Crystal record: Sn8SSe5Te2 (Pm)

This crystal was modelled from Ge8SSe5Te2 (Pm; itself made from GeSe by substitution) by replacing Ge by Sn.

rev-vdW-DF2: plane-wave DFT (VASP), gave the structure

Computing times, on virtual CPUs of a shared server
Method | k-points | One run
rev-vdW-DF2 (VASP) | 5×6×1 | 4.2 min on 6 CPUs
One run is the wall time to compute the 16-atom cell from scratch, at fixed geometry with those k-points, plus any analysis of its bands, orbitals and charges, which differs between methods.

Spin-orbit coupling is left out of the properties listed below, though the crystal holds Te. The formation energy's elemental references include the S8 molecule. In rev-vdW-DF2, the valence edge lies off the points of symmetry and was only roughly located, which at times puts the hole mass 10% or more off.

The crystal is monoclinic (Pm). Its primitive cell in extended XYZ format, in Å:
16
Lattice="4.5752 0 -0.0104 0 4.235 0 -0.0491 0 23.4988" pbc="T T T"
S 2.248 2.118 9.941
Sn 0.502 2.118 1.523
Sn 3.941 0 10.254
Sn 2.796 0 4.509
Sn 1.82 2.118 7.345
Sn 0.232 2.118 13.087
Sn 4.244 0 22.096
Sn 2.814 0 16.315
Sn 1.679 2.118 18.894
Se 2.372 0 1.765
Se 4.522 0 7.551
Se 0.088 2.118 4.252
Se 4.438 0 19.292
Se 0.044 2.118 15.884
Te 2.167 2.118 21.833
Te 2.3 0 13.366

Property | rev-vdW-DF2
Band gap (eV) | 0.46
Formation energy (eV/atom) | −0.422
Volume per atom (Å³) | 28.46
Harmonic-mean hole mass (m_e) | 0.27

In rev-vdW-DF2 the gap is indirect; the valence edge is mainly Te p and Sn s.